Relaxed structures: MgTe

Films of MgTe with (10-10) faces were cut to different thicknesses. Each has the bulk's composition, and bare surfaces. The in-plane lattice was held at the bulk's, and all atoms relaxed.

The (10-10) surface of MgTe (P63/mmc), 7.3 Å film, relaxed in PBE:
8
Lattice="4.2329 0 0 0 6.8807 0 0 0 19.1096" pbc="T T F"
Te 0 1.72 6.504
Mg 2.116 0.226 7.869
Mg 2.116 3.215 7.869
Te 0 5.161 8.691
Te 2.116 1.72 10.418
Mg 0 3.666 11.241
Mg 0 6.655 11.241
Te 2.116 5.161 12.606

The (10-10) surface of MgTe (P63/mmc), 11.0 Å film, relaxed in PBE:
12
Lattice="4.2329 0 0 0 6.8807 0 0 0 22.7754" pbc="T T F"
Te 0 1.72 6.454
Mg 2.116 0.196 7.808
Mg 2.116 3.245 7.808
Te 0 5.161 8.812
Te 2.116 1.72 10.297
Mg 0 0 11.388
Mg 0 3.44 11.388
Te 2.116 5.161 12.479
Te 0 1.72 13.964
Mg 2.116 3.636 14.967
Mg 2.116 6.685 14.967
Te 0 5.161 16.321

The (10-10) surface of MgTe (P63/mmc), 14.7 Å film, relaxed in PBE:
16
Lattice="4.2329 0 0 0 6.8807 0 0 0 26.4412" pbc="T T F"
Te 0 1.72 6.443
Mg 2.116 0.206 7.81
Mg 2.116 3.234 7.81
Te 0 5.161 8.812
Te 2.116 1.72 10.293
Mg 0 3.48 11.368
Mg 0 6.841 11.368
Te 2.116 5.161 12.59
Te 0 1.72 13.851
Mg 2.116 0.04 15.073
Mg 2.116 3.4 15.073
Te 0 5.161 16.148
Te 2.116 1.72 17.629
Mg 0 3.647 18.631
Mg 0 6.674 18.631
Te 2.116 5.161 19.998

The (10-10) surface of MgTe (P63/mmc), 18.3 Å film, relaxed in PBE:
20
Lattice="4.2329 0 0 0 6.8807 0 0 0 30.1069" pbc="T T F"
Te 0 1.72 6.439
Mg 2.116 0.206 7.807
Mg 2.116 3.235 7.807
Te 0 5.161 8.818
Te 2.116 1.72 10.286
Mg 0 3.467 11.373
Mg 0 6.854 11.373
Te 2.116 5.161 12.589
Te 0 1.72 13.845
Mg 2.116 0 15.053
Mg 2.116 3.44 15.053
Te 0 5.161 16.262
Te 2.116 1.72 17.518
Mg 0 0.027 18.734
Mg 0 3.413 18.734
Te 2.116 5.161 19.821
Te 0 1.72 21.289
Mg 2.116 3.646 22.3
Mg 2.116 6.675 22.3
Te 0 5.161 23.668
